Relaxed structures: Au5Sn

Biaxial strain was applied to Au5Sn in the (0001) plane. Positive strain is tensile. The atoms and the rest of the lattice relaxed, so that the only stress is the imposed one.

Au5Sn (R32), -3% biaxial strain in the (0001) plane, relaxed in r2SCAN:
{"group": "R32", "cell": {"a": 4.976, "c": 15.122}, "sites": [["Au", "6c", 0, 0, 0.3305], ["Au", "9e", 0, 0.6686, 0.5], ["Sn", "3a", 0, 0, 0]]}

Au5Sn (R32), -3% biaxial strain in the (0001) plane, relaxed in PBEsol:
{"group": "R32", "cell": {"a": 4.927, "c": 14.92}, "sites": [["Au", "6c", 0, 0, 0.3297], ["Au", "9e", 0, 0.6698, 0.5], ["Sn", "3a", 0, 0, 0]]}

Au5Sn (R32), -3% biaxial strain in the (0001) plane, relaxed in HSE06:
{"group": "R32", "cell": {"a": 4.951, "c": 15.161}, "sites": [["Au", "6c", 0, 0, 0.3302], ["Au", "9e", 0, 0.6681, 0.5], ["Sn", "3a", 0, 0, 0]]}

Au5Sn (R32), -1.5% biaxial strain in the (0001) plane, relaxed in r2SCAN:
{"group": "R32", "cell": {"a": 5.053, "c": 14.781}, "sites": [["Au", "6c", 0, 0, 0.3301], ["Au", "9e", 0, 0.6701, 0.5], ["Sn", "3a", 0, 0, 0]]}

Au5Sn (R32), -1.5% biaxial strain in the (0001) plane, relaxed in PBEsol:
{"group": "R32", "cell": {"a": 5.004, "c": 14.634}, "sites": [["Au", "6c", 0, 0, 0.3295], ["Au", "9e", 0, 0.6712, 0.5], ["Sn", "3a", 0, 0, 0]]}

Au5Sn (R32), -1.5% biaxial strain in the (0001) plane, relaxed in HSE06:
{"group": "R32", "cell": {"a": 5.027, "c": 14.921}, "sites": [["Au", "6c", 0, 0, 0.3302], ["Au", "9e", 0, 0.6691, 0.5], ["Sn", "3a", 0, 0, 0]]}

Au5Sn (R32), +1.5% biaxial strain in the (0001) plane, relaxed in r2SCAN:
{"group": "R32", "cell": {"a": 5.207, "c": 14.263}, "sites": [["Au", "6c", 0, 0, 0.3299], ["Au", "9e", 0, 0.6731, 0.5], ["Sn", "3a", 0, 0, 0]]}

Au5Sn (R32), +1.5% biaxial strain in the (0001) plane, relaxed in PBEsol:
{"group": "R32", "cell": {"a": 5.156, "c": 14.152}, "sites": [["Au", "6c", 0, 0, 0.3293], ["Au", "9e", 0, 0.6743, 0.5], ["Sn", "3a", 0, 0, 0]]}

Au5Sn (R32), +1.5% biaxial strain in the (0001) plane, relaxed in HSE06:
{"group": "R32", "cell": {"a": 5.181, "c": 14.398}, "sites": [["Au", "6c", 0, 0, 0.3303], ["Au", "9e", 0, 0.672, 0.5], ["Sn", "3a", 0, 0, 0]]}

Au5Sn (R32), +3% biaxial strain in the (0001) plane, relaxed in r2SCAN:
{"group": "R32", "cell": {"a": 5.284, "c": 13.988}, "sites": [["Au", "6c", 0, 0, 0.33], ["Au", "9e", 0, 0.6749, 0.5], ["Sn", "3a", 0, 0, 0]]}

Au5Sn (R32), +3% biaxial strain in the (0001) plane, relaxed in PBEsol:
{"group": "R32", "cell": {"a": 5.232, "c": 13.893}, "sites": [["Au", "6c", 0, 0, 0.3292], ["Au", "9e", 0, 0.6763, 0.5], ["Sn", "3a", 0, 0, 0]]}

Au5Sn (R32), +3% biaxial strain in the (0001) plane, relaxed in HSE06:
{"group": "R32", "cell": {"a": 5.257, "c": 14.044}, "sites": [["Au", "6c", 0, 0, 0.3311], ["Au", "9e", 0, 0.6727, 0.5], ["Sn", "3a", 0, 0, 0]]}

Au5Sn (R32), +3% biaxial strain in the (0001) plane, other dimensions held, relaxed in r2SCAN:
{"group": "R32", "cell": {"a": 5.284, "c": 14.522}, "sites": [["Au", "6c", 0, 0, 0.3283], ["Au", "9e", 0, 0.6761, 0.5], ["Sn", "3a", 0, 0, 0]]}

Au5Sn (R32), +3% biaxial strain in the (0001) plane, other dimensions held, relaxed in PBEsol:
{"group": "R32", "cell": {"a": 5.232, "c": 14.398}, "sites": [["Au", "6c", 0, 0, 0.3279], ["Au", "9e", 0, 0.6769, 0.5], ["Sn", "3a", 0, 0, 0]]}

Au5Sn (R32), +3% biaxial strain in the (0001) plane, other dimensions held, relaxed in HSE06:
{"group": "R32", "cell": {"a": 5.257, "c": 14.683}, "sites": [["Au", "6c", 0, 0, 0.3293], ["Au", "9e", 0, 0.6736, 0.5], ["Sn", "3a", 0, 0, 0]]}
